Relaxed structures: In3AlP3As

In In3AlP3As, one As atom in 6 (next to 4 In) was replaced by Ge or Se. All runs used one cell of 48 atoms, in which the atoms and the lattice relaxed.

In3AlP3As (R3m), relaxed in r2SCAN:
{"group": "R3m", "cell": {"a": 4.134, "c": 81.111}, "sites": [["Al", "3a", 0, 0, 0.2496], ["Al", "3a", 0, 0, 0.376], ["As", "3a", 0, 0, 0.0334], ["As", "3a", 0, 0, 0.6552], ["In", "3a", 0, 0, 0.0008], ["In", "3a", 0, 0, 0.1249], ["In", "3a", 0, 0, 0.5006], ["In", "3a", 0, 0, 0.6228], ["In", "3a", 0, 0, 0.7493], ["In", "3a", 0, 0, 0.8762], ["P", "3a", 0, 0, 0.1564], ["P", "3a", 0, 0, 0.2787], ["P", "3a", 0, 0, 0.4052], ["P", "3a", 0, 0, 0.532], ["P", "3a", 0, 0, 0.7808], ["P", "3a", 0, 0, 0.9079]]}

In3AlP3As (R3m), relaxed in PBEsol:
{"group": "R3m", "cell": {"a": 4.119, "c": 80.751}, "sites": [["Al", "3a", 0, 0, 0.6239], ["Al", "3a", 0, 0, 0.7506], ["As", "3a", 0, 0, 0.3448], ["As", "3a", 0, 0, 0.9666], ["In", "3a", 0, 0, 0.1238], ["In", "3a", 0, 0, 0.2506], ["In", "3a", 0, 0, 0.3772], ["In", "3a", 0, 0, 0.4994], ["In", "3a", 0, 0, 0.875], ["In", "3a", 0, 0, 0.9992], ["P", "3a", 0, 0, 0.0921], ["P", "3a", 0, 0, 0.2191], ["P", "3a", 0, 0, 0.468], ["P", "3a", 0, 0, 0.5947], ["P", "3a", 0, 0, 0.7214], ["P", "3a", 0, 0, 0.8436]]}

In3AlP3As (R3m), relaxed in r2SCAN+D3(BJ):
{"group": "R3m", "cell": {"a": 4.115, "c": 80.754}, "sites": [["Al", "3a", 0, 0, 0.624], ["Al", "3a", 0, 0, 0.7505], ["As", "3a", 0, 0, 0.3448], ["As", "3a", 0, 0, 0.9666], ["In", "3a", 0, 0, 0.1237], ["In", "3a", 0, 0, 0.2507], ["In", "3a", 0, 0, 0.3772], ["In", "3a", 0, 0, 0.4994], ["In", "3a", 0, 0, 0.8751], ["In", "3a", 0, 0, 0.9992], ["P", "3a", 0, 0, 0.092], ["P", "3a", 0, 0, 0.2192], ["P", "3a", 0, 0, 0.468], ["P", "3a", 0, 0, 0.5949], ["P", "3a", 0, 0, 0.7213], ["P", "3a", 0, 0, 0.8436]]}

Ge substituting for As (next to 4 In) in In3AlP3As (R3m), 1 in 6, relaxed in r2SCAN:
48
Lattice="6.1879 -3.5726 -0.0001 6.188 3.5728 -0.0001 -2.0631 1.1911 27.1586" pbc="T T T"
In 6.149 -3.55 0.106
In 4.126 -0.044 0.106
In 8.289 0.022 0.106
As 0.008 -0.004 2.748
As 4.125 0.01 2.748
As 8.242 -0.004 2.748
Al 2.068 -1.194 3.511
Al 6.183 -1.194 3.511
Al 4.125 2.388 3.511
P 2.064 -1.192 5.871
P 6.186 -1.192 5.872
P 4.125 2.384 5.872
In 4.125 -2.382 6.762
In 2.062 1.191 6.755
In 6.188 1.191 6.755
P 4.125 -2.381 9.31
P 2.062 1.191 9.305
P 6.188 1.191 9.305
In 0 0 10.19
In 4.125 0.001 10.19
In 8.249 -0.001 10.19
P -0.001 0 12.741
P 4.125 0.001 12.741
P 8.25 0 12.741
In 2.062 -1.191 13.623
In 6.188 -1.191 13.626
In 4.125 2.382 13.626
P 2.063 -1.191 16.172
P 6.188 -1.191 16.176
P 4.125 2.382 16.176
In 4.124 -2.381 17.064
In 2.063 1.189 17.064
In 6.189 1.192 17.064
P 4.122 -2.38 19.633
P 2.063 1.188 19.632
P 6.191 1.193 19.632
Al -0.005 0.003 20.311
Al 4.13 0.003 20.311
Al 8.25 -0.005 20.311
P -0.002 0.001 22.671
P 4.126 0.001 22.67
P 8.25 -0.001 22.67
In 2.062 -1.191 23.574
In 6.188 -1.191 23.562
In 4.125 2.382 23.562
Ge 2.062 -1.19 26.165
As 6.187 -1.191 26.221
As 4.125 2.382 26.221

Ge substituting for As (next to 4 In) in In3AlP3As (R3m), 1 in 6, relaxed in PBEsol:
48
Lattice="6.1645 -3.5591 -0.0002 6.1647 3.5595 -0.0001 -2.0555 1.1867 27.042" pbc="T T T"
In 6.124 -3.536 0.103
In 4.11 -0.046 0.103
In 8.26 0.023 0.103
As 0.008 -0.005 2.736
As 4.109 0.01 2.735
As 8.21 -0.005 2.735
Al 2.061 -1.19 3.498
Al 6.158 -1.19 3.498
Al 4.109 2.38 3.498
P 2.057 -1.187 5.857
P 6.162 -1.187 5.857
P 4.11 2.376 5.857
In 4.109 -2.373 6.74
In 2.055 1.186 6.732
In 6.165 1.187 6.732
P 4.109 -2.372 9.277
P 2.055 1.186 9.271
P 6.165 1.187 9.271
In 8.218 -0.001 10.15
In 0.001 0 10.15
In 4.11 0.002 10.15
P -0.001 0 12.689
P 4.11 0.001 12.689
P 8.219 0 12.689
In 2.055 -1.186 13.564
In 6.164 -1.186 13.569
In 4.11 2.373 13.569
P 2.055 -1.186 16.101
P 6.164 -1.186 16.107
P 4.11 2.373 16.107
In 4.108 -2.372 16.989
In 2.055 1.184 16.988
In 6.166 1.188 16.988
P 4.106 -2.37 19.545
P 2.054 1.183 19.545
P 6.168 1.189 19.544
Al -0.006 0.004 20.214
Al 4.115 0.004 20.214
Al 8.219 -0.006 20.213
P -0.003 0.002 22.571
P 4.111 0.002 22.571
P 8.219 -0.002 22.57
In 2.054 -1.186 23.459
In 6.164 -1.186 23.459
In 4.109 2.373 23.46
Ge 2.054 -1.186 26.041
As 6.164 -1.186 26.105
As 4.109 2.374 26.106

Ge substituting for As (next to 4 In) in In3AlP3As (R3m), 1 in 6, relaxed in r2SCAN+D3(BJ):
48
Lattice="6.1592 -3.556 -0.0001 6.1593 3.5563 -0.0001 -2.0535 1.1856 27.0416" pbc="T T T"
In 6.12 -3.533 0.107
In 4.107 -0.046 0.107
In 8.252 0.023 0.107
As 0.008 -0.005 2.737
As 4.106 0.01 2.737
As 8.204 -0.004 2.737
Al 2.058 -1.188 3.493
Al 6.154 -1.188 3.494
Al 4.106 2.377 3.494
P 2.055 -1.186 5.845
P 6.157 -1.186 5.845
P 4.106 2.373 5.845
In 4.106 -2.37 6.733
In 2.053 1.186 6.726
In 6.159 1.186 6.726
P 4.106 -2.37 9.269
P 2.053 1.185 9.264
P 6.159 1.186 9.264
In 0 0 10.147
In 4.106 0.002 10.147
In 8.211 -0.001 10.147
P -0.001 0 12.686
P 4.106 0.001 12.686
P 8.212 0 12.686
In 2.053 -1.185 13.565
In 6.159 -1.185 13.569
In 4.106 2.371 13.569
P 2.053 -1.185 16.103
P 6.159 -1.185 16.107
P 4.106 2.371 16.108
In 4.105 -2.37 16.993
In 2.053 1.184 16.993
In 6.161 1.186 16.992
P 4.103 -2.369 19.55
P 2.053 1.182 19.55
P 6.162 1.187 19.55
Al -0.005 0.003 20.221
Al 4.111 0.003 20.221
Al 8.212 -0.006 20.221
P -0.002 0.001 22.572
P 4.108 0.001 22.572
P 8.212 -0.002 22.572
In 2.053 -1.185 23.47
In 6.159 -1.185 23.463
In 4.106 2.371 23.463
Ge 2.052 -1.185 26.048
As 6.159 -1.185 26.108
As 4.106 2.371 26.108

Se substituting for As (next to 4 In) in In3AlP3As (R3m), 1 in 6, relaxed in r2SCAN:
48
Lattice="6.2031 -3.5814 -0.0011 6.2056 3.5857 -0.0005 -2.0712 1.1958 27.1323" pbc="T T T"
In 0.055 -0.032 0.128
In 8.21 -0.028 0.127
In 4.132 0.071 0.128
As -0.004 0.003 2.754
As 4.138 -0.007 2.754
As 8.28 0.005 2.753
Al 2.066 -1.193 3.515
Al 6.211 -1.191 3.514
Al 4.14 2.384 3.515
P 2.068 -1.194 5.864
P 6.204 -1.192 5.864
P 4.137 2.39 5.864
In 4.136 -2.388 6.757
In 2.069 1.195 6.757
In 6.206 1.196 6.756
P 4.135 -2.387 9.305
P 2.069 1.195 9.304
P 6.205 1.197 9.303
In 0.001 -0.001 10.186
In 4.138 0.001 10.186
In 8.273 0.002 10.185
P -0.002 0.001 12.737
P 4.136 0.003 12.736
P 8.271 0.003 12.736
In 2.067 -1.194 13.613
In 6.203 -1.192 13.616
In 4.137 2.391 13.617
P 2.065 -1.192 16.166
P 6.201 -1.191 16.17
P 4.135 2.392 16.171
In 4.133 -2.386 17.047
In 2.067 1.194 17.047
In 6.205 1.198 17.046
P 4.129 -2.384 19.627
P 2.064 1.195 19.627
P 6.203 1.201 19.626
Al -0.006 0.003 20.268
Al 4.132 0.005 20.268
Al 8.268 0.005 20.267
P -0.017 0.01 22.647
P 4.146 0.012 22.646
P 8.268 -0.01 22.645
In 2.065 -1.192 23.405
In 6.201 -1.191 23.515
In 4.135 2.392 23.516
Se 2.06 -1.189 26.171
As 6.195 -1.187 26.169
As 4.128 2.396 26.17

Se substituting for As (next to 4 In) in In3AlP3As (R3m), 1 in 6, relaxed in PBEsol:
48
Lattice="6.1817 -3.569 -0.0008 6.1843 3.5736 -0.0004 -2.0631 1.1911 26.989" pbc="T T T"
In 0.053 -0.031 0.126
In 8.184 -0.028 0.124
In 4.119 0.069 0.124
As -0.004 0.002 2.741
As 4.126 -0.01 2.739
As 8.256 0.005 2.738
Al 2.059 -1.189 3.494
Al 6.194 -1.187 3.494
Al 4.127 2.372 3.494
P 2.062 -1.19 5.842
P 6.185 -1.189 5.842
P 4.124 2.381 5.842
In 4.124 -2.381 6.724
In 2.064 1.19 6.726
In 6.186 1.191 6.725
P 4.122 -2.38 9.261
P 2.062 1.19 9.261
P 6.185 1.192 9.261
In 0.002 -0.001 10.135
In 4.124 0 10.134
In 8.246 0.002 10.134
P -0.001 0.001 12.674
P 4.122 0.002 12.673
P 8.243 0.003 12.673
In 2.06 -1.19 13.543
In 6.182 -1.188 13.546
In 4.123 2.382 13.546
P 2.058 -1.188 16.085
P 6.18 -1.187 16.088
P 4.12 2.384 16.088
In 4.118 -2.378 16.957
In 2.06 1.191 16.957
In 6.183 1.194 16.957
P 4.114 -2.375 19.524
P 2.056 1.192 19.524
P 6.18 1.197 19.524
Al 8.238 0.006 20.15
Al -0.006 0.003 20.15
Al 4.117 0.005 20.15
P -0.018 0.011 22.526
P 4.13 0.012 22.526
P 8.239 -0.009 22.526
In 2.056 -1.187 23.281
In 6.179 -1.186 23.383
In 4.119 2.384 23.383
Se 2.054 -1.186 26.029
As 6.175 -1.185 26.024
As 4.117 2.387 26.024

Se substituting for As (next to 4 In) in In3AlP3As (R3m), 1 in 6, relaxed in r2SCAN+D3(BJ):
48
Lattice="6.1748 -3.565 -0.0027 6.1771 3.569 -0.0013 -2.067 1.1934 27.0036" pbc="T T T"
In 0.055 -0.032 0.127
In 8.174 -0.028 0.125
In 4.113 0.069 0.127
As -0.008 0.005 2.739
As 4.116 -0.006 2.739
As 8.241 0.007 2.738
Al 2.053 -1.185 3.493
Al 6.18 -1.184 3.492
Al 4.118 2.374 3.493
P 2.056 -1.187 5.833
P 6.174 -1.186 5.832
P 4.117 2.38 5.833
In 4.116 -2.376 6.722
In 2.058 1.19 6.723
In 6.176 1.191 6.722
P 4.113 -2.375 9.259
P 2.056 1.191 9.259
P 6.173 1.193 9.258
In -0.002 0.001 10.138
In 4.116 0.002 10.137
In 8.233 0.003 10.136
P -0.004 0.002 12.677
P 4.114 0.004 12.676
P 8.231 0.004 12.675
In 2.055 -1.187 13.55
In 6.173 -1.185 13.552
In 4.115 2.381 13.554
P 2.053 -1.185 16.092
P 6.17 -1.184 16.095
P 4.112 2.383 16.096
In 4.111 -2.373 16.969
In 2.055 1.191 16.97
In 6.173 1.194 16.968
P 4.107 -2.371 19.537
P 2.052 1.191 19.538
P 6.171 1.196 19.536
Al -0.008 0.005 20.171
Al 4.11 0.006 20.169
Al 8.227 0.006 20.167
P -0.02 0.011 22.54
P 4.124 0.013 22.538
P 8.227 -0.009 22.537
In 2.054 -1.186 23.291
In 6.17 -1.184 23.402
In 4.113 2.383 23.403
Se 2.045 -1.181 26.04
As 6.162 -1.179 26.04
As 4.104 2.387 26.041
